Relaxed structures: ThFe4Al8

A uniaxial stress strained ThFe4Al8 along [110]. Positive strain is tensile. Indices refer to the conventional cell of the ordered crystal (I4/mmm). The atoms and the rest of the lattice relaxed, so that the only stress is the imposed one.

ThFe4Al8 (I4/mmm), -0.75% uniaxial strain along [110], spin-polarized, relaxed in PBEsol:
{"group": "Fmmm", "cell": {"a": 4.992, "b": 12.228, "c": 12.351}, "sites": [["Al", "16m", 0, 0.1115, 0.3885], ["Al", "16m", 0, 0.1722, 0.1727], ["Fe", "8d", 0.25, 0, 0.25], ["Fe", "8e", 0.25, 0.25, 0], ["Th", "4a", 0, 0, 0]]}

ThFe4Al8 (I4/mmm), +0.75% uniaxial strain along [110], spin-polarized, relaxed in PBEsol:
{"group": "Fmmm", "cell": {"a": 4.983, "b": 12.29, "c": 12.413}, "sites": [["Al", "16m", 0, 0.1116, 0.3884], ["Al", "16m", 0, 0.1722, 0.1727], ["Fe", "8d", 0.25, 0, 0.25], ["Fe", "8e", 0.25, 0.25, 0], ["Th", "4a", 0, 0, 0]]}

ThFe4Al8 (I4/mmm), +1.5% uniaxial strain along [110], spin-polarized, relaxed in PBEsol:
{"group": "Fmmm", "cell": {"a": 4.979, "b": 12.26, "c": 12.505}, "sites": [["Al", "16m", 0, 0.1116, 0.3884], ["Al", "16m", 0, 0.1719, 0.173], ["Fe", "8d", 0.25, 0, 0.25], ["Fe", "8e", 0.25, 0.25, 0], ["Th", "4a", 0, 0, 0]]}

ThFe4Al8 (I4/mmm), +1.5% uniaxial strain along [110], other dimensions held, spin-polarized, relaxed in PBEsol:
{"group": "Fmmm", "cell": {"a": 4.987, "b": 12.32, "c": 12.505}, "sites": [["Al", "16m", 0, 0.1117, 0.3883], ["Al", "16m", 0, 0.172, 0.1728], ["Fe", "8d", 0.25, 0, 0.25], ["Fe", "8e", 0.25, 0.25, 0], ["Th", "4a", 0, 0, 0]]}
